Relaxed structures: HfC

The outermost plane of C on both faces of a (110) film of HfC was replaced by B, N or S. The film has 12 atoms in its cell. They relaxed, at the in-plane lattice that an earlier step gave it.

A (110) film of HfC, about 10 Å thick, relaxed in LDA (VASP):
12
Lattice="3.2375 0 0 0 4.5785 0 0 0 21.0939" pbc="T T F"
C 1.619 0 6.583
Hf 1.619 2.289 6.642
Hf 0 0 8.087
C 0 2.289 8.053
C 1.619 0 9.759
Hf 1.619 2.289 9.783
Hf 0 0 11.311
C 0 2.289 11.335
C 1.619 0 13.041
Hf 1.619 2.289 13.007
Hf 0 0 14.452
C 0 2.289 14.511

A (110) film of HfC, about 10 Å thick, with B for the outermost C, relaxed in LDA (VASP):
12
Lattice="3.2375 0 0 0 4.5785 0 0 0 20.9272" pbc="T T F"
B 1.619 0 6.266
Hf 1.619 2.289 6.532
C 0 2.289 7.968
Hf 0 0 8.093
C 1.619 0 9.645
Hf 1.619 2.289 9.676
Hf 0 0 11.252
C 0 2.289 11.282
Hf 1.619 2.289 12.834
C 1.619 0 12.959
Hf 0 0 14.395
B 0 2.289 14.661

A (110) film of HfC, about 10 Å thick, with N for the outermost C, relaxed in LDA (VASP):
12
Lattice="3.2375 0 0 0 4.5785 0 0 0 20.9272" pbc="T T F"
N 1.619 0 6.557
Hf 1.619 2.289 6.587
Hf 0 0 8.006
C 0 2.289 7.962
C 1.619 0 9.659
Hf 1.619 2.289 9.711
Hf 0 0 11.216
C 0 2.289 11.269
Hf 1.619 2.289 12.921
C 1.619 0 12.965
Hf 0 0 14.34
N 0 2.289 14.37

A (110) film of HfC, about 10 Å thick, with S for the outermost C, relaxed in LDA (VASP):
12
Lattice="3.2375 0 0 0 4.5785 0 0 0 20.9272" pbc="T T F"
S 1.619 0 5.957
Hf 1.619 2.289 6.566
C 0 2.289 7.973
Hf 0 0 8.127
C 1.619 0 9.632
Hf 1.619 2.289 9.69
Hf 0 0 11.237
C 0 2.289 11.295
Hf 1.619 2.289 12.8
C 1.619 0 12.954
Hf 0 0 14.361
S 0 2.289 14.97
